Computed properties of ZrTa2C2Si (P3m1)

The starting structure is that of TaC (Fm-3m), with 1/3 of the Ta replaced by Zr and 1/3 of the C replaced by Si in one ordered arrangement.

Method
VASP relaxed the cell in PBEsol, with PBE PAW potentials (C, Si, Zr_sv, Ta_pv), a 520 eV cutoff, Gaussian smearing of 0.1 eV. A copy was also relaxed with the machine-learned potential SevenNet-0 and PBE (GPAW).

Computing times, on virtual CPUs of a shared server
Method | k-points | One run
PBEsol (VASP) | 12×12×4 | not given
PBE (GPAW) | 12×12×4 | 2.6 min on 2 CPUs
MS2 (GPAW) | 12×12×4 | 6.5 min on 2 CPUs
SevenNet-0 | n/a | under 1 s on 1 CPU
One run is the wall time to compute the 6-atom cell from scratch, at fixed geometry with those k-points, plus any analysis of its bands, orbitals and charges, which differs between methods.

A machine-learned potential finds that this structure, once disturbed, distorts and gains at least 19 meV per atom. The density of states is a broadened average over interpolated bands, and can be 20% or more from the value at the Fermi level itself. The formation energy's elemental references include diamond-cubic C.

Structure
The crystal is trigonal, P3m1 (No. 156), with a = 3.201 Å, c = 9.125 Å. Its sites are C 1b (1/3, 2/3, 0.853), 1c (2/3, 1/3, 0.134); Si 1a (0, 0, 0.513); Zr 1b (1/3, 2/3, 0.272); Ta 1a (0, 0, 0.996), 1c (2/3, 1/3, 0.731).

Properties
Method | Formation energy (eV/atom) | Volume per atom (Å³) | Bulk modulus (GPa) | Density of states at E_F (states/eV per atom)
PBEsol | −0.636 | 13.50 | n/a | 0.46
SevenNet-0 | −0.705 | 13.80 | 198 | n/a
PBE | −0.612 | 13.83 | n/a | 0.45

It has no band gap in PBEsol, and the states at the Fermi level are mainly Ta d and Zr d.

Stability
At 0 K, SevenNet-0 finds it unstable, with imaginary vibration in a supercell of 24 atoms (down to 124i cm⁻¹).